Relaxed structures: Mg3Ru3Ga2B

In Mg3Ru3Ga2B, one Ga atom in 6 was replaced by Si, In or Hg. All runs used one cell of 27 atoms, in which the atoms and the lattice relaxed.

Mg3Ru3Ga2B (P31m), relaxed in r2SCAN:
{"group": "P31m", "cell": {"a": 6.801, "c": 3.114}, "sites": [["B", "1a", 0, 0, 0.9995], ["Ga", "2b", "1/3", "2/3", 0.5007], ["Mg", "3c", 0, 0.3711, 0.0002], ["Ru", "3c", 0, 0.7509, 0.4996]]}

Mg3Ru3Ga2B (started in P31m), relaxed in PBEsol:
{"group": "P-62m", "cell": {"a": 6.797, "c": 3.086}, "sites": [["B", "1a", 0, 0, 0], ["Ga", "2d", "1/3", "2/3", 0.5], ["Mg", "3f", 0, 0.3722, 0], ["Ru", "3g", 0, 0.752, 0.5]]}

Si substituting for Ga in Mg3Ru3Ga2B (P31m), 1 in 6, relaxed in r2SCAN:
{"group": "R3", "cell": {"a": 11.716, "c": 9.388}, "sites": [["B", "9b", 0.0008, 0.6683, 0.0003], ["Ga", "3a", 0, 0, 0.5018], ["Ga", "3a", 0, 0, 0.8283], ["Ga", "9b", 0.0008, 0.3325, 0.8334], ["Mg", "9b", 0.207, 0.0837, 0.9986], ["Mg", "9b", 0.2082, 0.4563, 0.0023], ["Mg", "9b", 0.2085, 0.4545, 0.3323], ["Ru", "9b", 0.0807, 0.8299, 0.5008], ["Ru", "9b", 0.0811, 0.8407, 0.1674], ["Ru", "9b", 0.0819, 0.583, 0.4985], ["Si", "3a", 0, 0, 0.1692]]}

Si substituting for Ga in Mg3Ru3Ga2B (P31m), 1 in 6, relaxed in PBEsol:
{"group": "R3", "cell": {"a": 11.697, "c": 9.323}, "sites": [["B", "9b", 0.0007, 0.6657, 0.6669], ["Ga", "3a", 0, 0, 0.5011], ["Ga", "3a", 0, 0, 0.8289], ["Ga", "9b", 0.0008, 0.3325, 0.8333], ["Mg", "9b", 0.2068, 0.0832, 0.9987], ["Mg", "9b", 0.2078, 0.4563, 0.0022], ["Mg", "9b", 0.2082, 0.4551, 0.3322], ["Ru", "9b", 0.0806, 0.8295, 0.5008], ["Ru", "9b", 0.0808, 0.8398, 0.1676], ["Ru", "9b", 0.0817, 0.5833, 0.4984], ["Si", "3a", 0, 0, 0.1693]]}

In substituting for Ga in Mg3Ru3Ga2B (P31m), 1 in 6, relaxed in r2SCAN:
{"group": "R3", "cell": {"a": 11.896, "c": 9.343}, "sites": [["B", "9b", 0.0029, 0.6674, 0.3339], ["Ga", "3a", 0, 0, 0.498], ["Ga", "3a", 0, 0, 0.8372], ["Ga", "9b", 0.0007, 0.3325, 0.1667], ["In", "3a", 0, 0, 0.1636], ["Mg", "9b", 0.2071, 0.0839, 0.6675], ["Mg", "9b", 0.2076, 0.4495, 0.6637], ["Mg", "9b", 0.2087, 0.4525, 0.0018], ["Ru", "9b", 0.0758, 0.5839, 0.8349], ["Ru", "9b", 0.0817, 0.8326, 0.834], ["Ru", "9b", 0.0838, 0.5824, 0.1646]]}

In substituting for Ga in Mg3Ru3Ga2B (P31m), 1 in 6, relaxed in PBEsol:
{"group": "R3", "cell": {"a": 11.887, "c": 9.255}, "sites": [["B", "9b", 0.0025, 0.6669, 0.6671], ["Ga", "3a", 0, 0, 0.1701], ["Ga", "3a", 0, 0, 0.8314], ["Ga", "9b", 0.0006, 0.3348, 0.1668], ["In", "3a", 0, 0, 0.4973], ["Mg", "9b", 0.2069, 0.0833, 0.0007], ["Mg", "9b", 0.2073, 0.4503, 0.9972], ["Mg", "9b", 0.2082, 0.453, 0.3351], ["Ru", "9b", 0.0758, 0.5842, 0.1681], ["Ru", "9b", 0.0814, 0.8318, 0.1674], ["Ru", "9b", 0.0833, 0.5831, 0.4979]]}

Hg substituting for Ga in Mg3Ru3Ga2B (P31m), 1 in 6, relaxed in r2SCAN:
{"group": "R3", "cell": {"a": 11.929, "c": 9.276}, "sites": [["B", "9b", 0.0029, 0.6675, 0.6672], ["Ga", "3a", 0, 0, 0.17], ["Ga", "3a", 0, 0, 0.8331], ["Ga", "9b", 0.0003, 0.3349, 0.1666], ["Hg", "3a", 0, 0, 0.4955], ["Mg", "9b", 0.2071, 0.0839, 0.0015], ["Mg", "9b", 0.2092, 0.4526, 0.9985], ["Mg", "9b", 0.2099, 0.0875, 0.6664], ["Ru", "9b", 0.0715, 0.5827, 0.1671], ["Ru", "9b", 0.082, 0.8319, 0.1675], ["Ru", "9b", 0.0833, 0.5819, 0.4989]]}

Hg substituting for Ga in Mg3Ru3Ga2B (P31m), 1 in 6, relaxed in PBEsol:
{"group": "R3", "cell": {"a": 11.925, "c": 9.181}, "sites": [["B", "9b", 0.0026, 0.667, 0.6671], ["Ga", "3a", 0, 0, 0.1706], ["Ga", "3a", 0, 0, 0.8325], ["Ga", "9b", 0.0015, 0.3335, 0.5], ["Hg", "3a", 0, 0, 0.4958], ["Mg", "9b", 0.2064, 0.0829, 0.0015], ["Mg", "9b", 0.2086, 0.4531, 0.9989], ["Mg", "9b", 0.2095, 0.0865, 0.6661], ["Ru", "9b", 0.0715, 0.5829, 0.1672], ["Ru", "9b", 0.0816, 0.8311, 0.1676], ["Ru", "9b", 0.0827, 0.5826, 0.4988]]}
